Computed properties of SrCoSeO6 (P312)

The starting structure is a calculated one from the Alexandria database (agm005093318).

How was it computed?
Structure relaxed by r2SCAN in our DFT code. Relaxed separately: PBEsol (our DFT code) and the machine-learned potential MACE-MPA-0.

Computing times, on virtual CPUs of a shared AMD EPYC server
Method | k-points | One run
r2SCAN (our DFT code) | 8×8×6 | 94 s on 1 CPU
r2SCAN (VASP) | 8×8×6 | not given
PBEsol (our DFT code) | 8×8×6 | 57 s on 1 CPU
r2SCAN+rVV10 (our DFT code) | 8×8×6 | 82 s on 1 CPU
HSE06 (VASP) | 5×5×4 | not given
MACE-MPA-0 | n/a | under 1 s on 1 CPU
PBEsol+DMFT (w2dynamics) | 8×8×6 | not given
One run is the wall time to compute the 9-atom cell from scratch, at fixed geometry with those k-points, plus any analysis of its bands, orbitals and charges, which differs between methods. DMFT's k-points and times are for primitive cells, which can have fewer atoms, and one run covers its bands and all the iterations of its loop.

Bulk SrCoSeO6 was computed with parallel spins. At its relaxed geometry under PBEsol, the lower of two antiparallel starts ends within 15 meV per magnetic atom, so the true order is left open.

Where are the atoms?
The crystal is trigonal (P312). Its primitive cell in POSCAR format:
SrCoSeO6
1.0
4.8466 0 0
-2.4233 4.1973 0
0 0 5.4396
O Co Se Sr
6 1 1 1
Direct
0.3867 0.0087 0.3107
0.9913 0.378 0.3107
0.622 0.6133 0.3107
0.9913 0.6133 0.6893
0.622 0.0087 0.6893
0.3867 0.378 0.6893
0.3333 0.6667 0.5
0.6667 0.3333 0.5
0 0 0

What does the calculation predict?
Method | Formation energy (eV/atom) | Spin moment per atom (μB) | Volume per atom (Å³) | Bulk modulus (GPa)
r2SCAN | −1.493 | 0.11 | 12.30 | n/a
PBEsol | −1.450 | 0.11 | 12.23 | 118
MACE-MPA-0 | n/a | n/a | 12.71 | 96

It has no band gap in r2SCAN, and the states at the Fermi level are mainly Co d and O p. The hybrid HSE06 in our DFT code has no result, as its electronic state failed the program's own checks. The hybrid HISS in our DFT code has no result, as its electronic state failed the program's own checks. Dynamical mean-field theory (PBEsol+DMFT in w2dynamics; U = 8.1 eV and J = 0.88 eV on Co d; a static U of 8 eV on O p and 3 eV on Se p) describes the paramagnet at 600 K. Such results depend on U and J, and a gap is typically 0.6 eV off. The paramagnet is an insulator, whose states are 72% Co d just below the gap and 81% just above. It has a gap of about 0.6 eV and unscreened d moments of up to 1.0 μB.

What is known of its stability?
At 0 K, PBEsol finds no imaginary vibration at the zone centre.